Relaxed structures: GeSi2C2Sn

Hydrostatic pressure was applied to GeSi2C2Sn. The atoms and the lattice relaxed at each pressure.

GeSi2C2Sn (Imm2), unstable to distortion according to a learned potential, relaxed in r2SCAN (VASP):
{"group": "Imm2", "cell": {"a": 3.207, "b": 3.565, "c": 15.811}, "sites": [["C", "2b", 0, 0.5, 0.3195], ["C", "2b", 0, 0.5, 0.6941], ["Ge", "2b", 0, 0.5, 0.9793], ["Si", "2a", 0, 0, 0.2584], ["Si", "2a", 0, 0, 0.8849], ["Sn", "2a", 0, 0, 0.6137]]}

GeSi2C2Sn (Imm2), unstable to distortion according to a learned potential, relaxed in LAK (VASP):
{"group": "Imm2", "cell": {"a": 3.229, "b": 3.596, "c": 16.02}, "sites": [["C", "2b", 0, 0.5, 0.3196], ["C", "2b", 0, 0.5, 0.695], ["Ge", "2b", 0, 0.5, 0.9786], ["Si", "2a", 0, 0, 0.2581], ["Si", "2a", 0, 0, 0.8842], ["Sn", "2a", 0, 0, 0.6146]]}

GeSi2C2Sn (Imm2), at 3 GPa, relaxed in r2SCAN (VASP):
{"group": "Imm2", "cell": {"a": 3.185, "b": 3.537, "c": 15.694}, "sites": [["C", "2b", 0, 0.5, 0.3194], ["C", "2b", 0, 0.5, 0.6938], ["Ge", "2b", 0, 0.5, 0.9795], ["Si", "2a", 0, 0, 0.2586], ["Si", "2a", 0, 0, 0.885], ["Sn", "2a", 0, 0, 0.6136]]}

GeSi2C2Sn (Imm2), at 3 GPa, relaxed in PBEsol (VASP):
{"group": "Imm2", "cell": {"a": 3.177, "b": 3.533, "c": 15.637}, "sites": [["C", "2b", 0, 0.5, 0.3188], ["C", "2b", 0, 0.5, 0.6935], ["Ge", "2b", 0, 0.5, 0.9798], ["Si", "2a", 0, 0, 0.2591], ["Si", "2a", 0, 0, 0.8846], ["Sn", "2a", 0, 0, 0.6141]]}

GeSi2C2Sn (Imm2), at 3 GPa, relaxed in LAK (VASP):
{"group": "Imm2", "cell": {"a": 3.204, "b": 3.568, "c": 15.874}, "sites": [["C", "2a", 0, 0, 0.3194], ["C", "2a", 0, 0, 0.6947], ["Ge", "2a", 0, 0, 0.9788], ["Si", "2b", 0, 0.5, 0.2584], ["Si", "2b", 0, 0.5, 0.8842], ["Sn", "2b", 0, 0.5, 0.6144]]}

GeSi2C2Sn (Imm2), at 6 GPa, relaxed in r2SCAN (VASP):
{"group": "Imm2", "cell": {"a": 3.163, "b": 3.514, "c": 15.588}, "sites": [["C", "2a", 0, 0, 0.3193], ["C", "2a", 0, 0, 0.6936], ["Ge", "2a", 0, 0, 0.9797], ["Si", "2b", 0, 0.5, 0.2588], ["Si", "2b", 0, 0.5, 0.885], ["Sn", "2b", 0, 0.5, 0.6135]]}

GeSi2C2Sn (Imm2), at 6 GPa, relaxed in PBEsol (VASP):
{"group": "Imm2", "cell": {"a": 3.155, "b": 3.509, "c": 15.53}, "sites": [["C", "2b", 0, 0.5, 0.3187], ["C", "2b", 0, 0.5, 0.6933], ["Ge", "2b", 0, 0.5, 0.98], ["Si", "2a", 0, 0, 0.2593], ["Si", "2a", 0, 0, 0.8847], ["Sn", "2a", 0, 0, 0.614]]}

GeSi2C2Sn (Imm2), at 6 GPa, relaxed in LAK (VASP):
{"group": "Imm2", "cell": {"a": 3.182, "b": 3.543, "c": 15.75}, "sites": [["C", "2a", 0, 0, 0.3193], ["C", "2a", 0, 0, 0.6945], ["Ge", "2a", 0, 0, 0.979], ["Si", "2b", 0, 0.5, 0.2587], ["Si", "2b", 0, 0.5, 0.8842], ["Sn", "2b", 0, 0.5, 0.6144]]}

GeSi2C2Sn (Imm2), at 9 GPa, relaxed in r2SCAN (VASP):
{"group": "Imm2", "cell": {"a": 3.143, "b": 3.492, "c": 15.492}, "sites": [["C", "2a", 0, 0, 0.3192], ["C", "2a", 0, 0, 0.6935], ["Ge", "2a", 0, 0, 0.9798], ["Si", "2b", 0, 0.5, 0.259], ["Si", "2b", 0, 0.5, 0.8851], ["Sn", "2b", 0, 0.5, 0.6134]]}

GeSi2C2Sn (Imm2), at 9 GPa, relaxed in PBEsol (VASP):
{"group": "Imm2", "cell": {"a": 3.135, "b": 3.488, "c": 15.434}, "sites": [["C", "2a", 0, 0, 0.3186], ["C", "2a", 0, 0, 0.6931], ["Ge", "2a", 0, 0, 0.9801], ["Si", "2b", 0, 0.5, 0.2595], ["Si", "2b", 0, 0.5, 0.8848], ["Sn", "2b", 0, 0.5, 0.6139]]}

GeSi2C2Sn (Imm2), at 9 GPa, relaxed in LAK (VASP):
{"group": "Imm2", "cell": {"a": 3.161, "b": 3.521, "c": 15.641}, "sites": [["C", "2a", 0, 0, 0.3191], ["C", "2a", 0, 0, 0.6943], ["Ge", "2a", 0, 0, 0.9791], ["Si", "2b", 0, 0.5, 0.259], ["Si", "2b", 0, 0.5, 0.8842], ["Sn", "2b", 0, 0.5, 0.6143]]}
